Trigonal Pb6CdSTe6 from first principles

The starting structure is that of PbTe (Fm-3m), with 1/7 of the Pb replaced by Cd and 1/7 of the Te replaced by S in one ordered arrangement.

We optimised the atoms and lattice with plane-wave HSE06 in our DFT code, keeping the symmetry. For comparison we relaxed it with r2SCAN (our DFT code) and the machine-learned potential MACE-MPA-0.

Computing times, on virtual CPUs of a shared AMD EPYC server
Method | k-points | One run
HSE06 (our DFT code) | 3×3×3 | 76 s on 4 CPUs
r2SCAN (our DFT code) | 7×7×7 | 3.6 min on 2 CPUs
TASK (VASP) | 7×7×7 | not given
MACE-MPA-0 | n/a | under 1 s on 1 CPU
One run is the wall time to compute the 14-atom cell from scratch, at fixed geometry with those k-points, plus any analysis of its bands, orbitals and charges, which differs between methods. Semilocal runs correct the energies, forces and stresses of HSE06 (our DFT code) for a coarse k-mesh, and a single run's time leaves them out.

Spin-orbit coupling is left out of the properties listed below, though the crystal holds Pb and Te. The formation energy's elemental references include the S8 molecule. The HSE06 k-mesh is coarse, which can put its gap about 0.1 eV off.

The crystal is trigonal (R3m). Its primitive cell in extended XYZ format, in Å:
14
Lattice="2.2544 -3.9047 0 -2.2544 -3.9047 0 0 2.6031 -25.7106" pbc="T T T"
S 0 -5.206 -3.74
Cd 0 -2.603 -12.767
Te 0 0 -0.235
Te 0 0 -22.099
Te 0 -2.603 -18.26
Te 0 -5.206 -14.396
Te 0 0 -11.122
Te 0 -2.603 -7.251
Pb 0 -2.603 -24.031
Pb 0 -5.206 -20.182
Pb 0 0 -16.348
Pb 0 -5.206 -9.177
Pb 0 0 -5.327
Pb 0 -2.603 -2.183

Method | Band gap (eV) | Formation energy (eV/atom) | Volume per atom (Å³) | Bulk modulus (GPa)
HSE06 | 0.96 | −0.461 | 32.33 | n/a
r2SCAN | 0.82 | −0.509 | 32.56 | n/a
MACE-MPA-0 | n/a | −0.422 | 33.18 | 40

In HSE06 the gap is indirect. The tight-binding model GFN1-xTB disagrees on the bulk modulus, giving 68 GPa. PBEsol in our DFT code disagrees on the band gap, giving 0.45 eV. mBJ in the program VASP has no result, as it failed a test of convergence. The hybrid DD-RSH-CAM in our DFT code has no result, as it needs a permittivity, and no sound one was reached.

At 0 K, HSE06 finds no imaginary vibration at the zone centre.